Relaxed structures: PdNiPtSi2

Biaxial strain was applied to PdNiPtSi2 in the (100) plane. Positive strain is tensile. Indices refer to the conventional cell of the ordered crystal (Pmc21). On the tetragonal axes of the simpler crystal in which Pt and Ni aren't told apart, (100) is of the type {001}. The atoms and the rest of the lattice relaxed, so that the only stress is the imposed one.

PdNiPtSi2 (Pmc21), -1.2% biaxial strain in the (100) plane, relaxed in r2SCAN:
{"group": "Pmc2_1", "cell": {"a": 2.951, "b": 6.751, "c": 6.607}, "sites": [["Ni", "2a", 0, 0.3975, 0.1397], ["Pd", "2b", 0.5, 0.2676, 0.4949], ["Pt", "2a", 0, 0.1105, 0.8594], ["Si", "2b", 0.5, 0.1194, 0.1569], ["Si", "2b", 0.5, 0.4092, 0.8491]]}

PdNiPtSi2 (Pmc21), -1.2% biaxial strain in the (100) plane, relaxed in PBEsol:
{"group": "Pmc2_1", "cell": {"a": 2.952, "b": 6.68, "c": 6.602}, "sites": [["Ni", "2a", 0, 0.3984, 0.1395], ["Pd", "2b", 0.5, 0.2613, 0.4964], ["Pt", "2a", 0, 0.1121, 0.8592], ["Si", "2b", 0.5, 0.1173, 0.1564], ["Si", "2b", 0.5, 0.412, 0.8484]]}

PdNiPtSi2 (Pmc21), -1.2% biaxial strain in the (100) plane, relaxed in HSE06:
{"group": "Pmc2_1", "cell": {"a": 3.008, "b": 6.622, "c": 6.567}, "sites": [["Ni", "2a", 0, 0.3999, 0.1424], ["Pd", "2b", 0.5, 0.2606, 0.4944], ["Pt", "2a", 0, 0.1122, 0.8588], ["Si", "2b", 0.5, 0.1186, 0.1531], ["Si", "2b", 0.5, 0.4089, 0.8513]]}

PdNiPtSi2 (Pmc21), +1.2% biaxial strain in the (100) plane, relaxed in r2SCAN:
{"group": "Pmc2_1", "cell": {"a": 2.85, "b": 6.915, "c": 6.767}, "sites": [["Ni", "2a", 0, 0.3948, 0.1367], ["Pd", "2b", 0.5, 0.2786, 0.4927], ["Pt", "2a", 0, 0.1088, 0.8629], ["Si", "2b", 0.5, 0.1205, 0.164], ["Si", "2b", 0.5, 0.4088, 0.8438]]}

PdNiPtSi2 (Pmc21), +1.2% biaxial strain in the (100) plane, relaxed in PBEsol:
{"group": "Pmc2_1", "cell": {"a": 2.853, "b": 6.843, "c": 6.762}, "sites": [["Ni", "2a", 0, 0.3957, 0.1367], ["Pd", "2b", 0.5, 0.2689, 0.4948], ["Pt", "2a", 0, 0.1116, 0.8621], ["Si", "2b", 0.5, 0.1173, 0.1623], ["Si", "2b", 0.5, 0.413, 0.8442]]}

PdNiPtSi2 (Pmc21), +1.2% biaxial strain in the (100) plane, relaxed in HSE06:
{"group": "Pmc2_1", "cell": {"a": 2.905, "b": 6.783, "c": 6.726}, "sites": [["Ni", "2a", 0, 0.3967, 0.1396], ["Pd", "2b", 0.5, 0.2677, 0.4932], ["Pt", "2a", 0, 0.1117, 0.8614], ["Si", "2b", 0.5, 0.1184, 0.1586], ["Si", "2b", 0.5, 0.4104, 0.8472]]}

PdNiPtSi2 (Pmc21), +2.4% biaxial strain in the (100) plane, relaxed in r2SCAN:
{"group": "Pmc2_1", "cell": {"a": 2.81, "b": 6.997, "c": 6.847}, "sites": [["Ni", "2a", 0, 0.3936, 0.1353], ["Pd", "2b", 0.5, 0.2858, 0.4909], ["Pt", "2a", 0, 0.1073, 0.8652], ["Si", "2b", 0.5, 0.1215, 0.168], ["Si", "2b", 0.5, 0.4074, 0.8406]]}

PdNiPtSi2 (Pmc21), +2.4% biaxial strain in the (100) plane, relaxed in PBEsol:
{"group": "Pmc2_1", "cell": {"a": 2.812, "b": 6.924, "c": 6.843}, "sites": [["Ni", "2a", 0, 0.3947, 0.1354], ["Pd", "2b", 0.5, 0.2741, 0.4937], ["Pt", "2a", 0, 0.1106, 0.8637], ["Si", "2b", 0.5, 0.118, 0.1654], ["Si", "2b", 0.5, 0.4125, 0.8418]]}

PdNiPtSi2 (Pmc21), +2.4% biaxial strain in the (100) plane, relaxed in HSE06:
{"group": "Pmc2_1", "cell": {"a": 2.861, "b": 6.863, "c": 6.806}, "sites": [["Ni", "2a", 0, 0.3951, 0.1382], ["Pd", "2b", 0.5, 0.2725, 0.4923], ["Pt", "2a", 0, 0.111, 0.863], ["Si", "2b", 0.5, 0.1187, 0.1618], ["Si", "2b", 0.5, 0.4107, 0.8447]]}

PdNiPtSi2 (Pmc21), +2.4% biaxial strain in the (100) plane, other dimensions held, relaxed in r2SCAN:
{"group": "Pmc2_1", "cell": {"a": 2.898, "b": 6.997, "c": 6.847}, "sites": [["Ni", "2a", 0, 0.3934, 0.1362], ["Pd", "2b", 0.5, 0.2877, 0.4894], ["Pt", "2a", 0, 0.1076, 0.8663], ["Si", "2b", 0.5, 0.1216, 0.1664], ["Si", "2b", 0.5, 0.4041, 0.8416]]}

PdNiPtSi2 (Pmc21), +2.4% biaxial strain in the (100) plane, other dimensions held, relaxed in PBEsol:
{"group": "Pmc2_1", "cell": {"a": 2.9, "b": 6.924, "c": 6.843}, "sites": [["Ni", "2a", 0, 0.3946, 0.1364], ["Pd", "2b", 0.5, 0.2756, 0.4925], ["Pt", "2a", 0, 0.111, 0.8647], ["Si", "2b", 0.5, 0.1175, 0.1638], ["Si", "2b", 0.5, 0.4097, 0.8426]]}

PdNiPtSi2 (Pmc21), +2.4% biaxial strain in the (100) plane, other dimensions held, relaxed in HSE06:
{"group": "Pmc2_1", "cell": {"a": 2.952, "b": 6.863, "c": 6.806}, "sites": [["Ni", "2a", 0, 0.3954, 0.1393], ["Pd", "2b", 0.5, 0.2731, 0.4913], ["Pt", "2a", 0, 0.1117, 0.8638], ["Si", "2b", 0.5, 0.1186, 0.1596], ["Si", "2b", 0.5, 0.4078, 0.846]]}
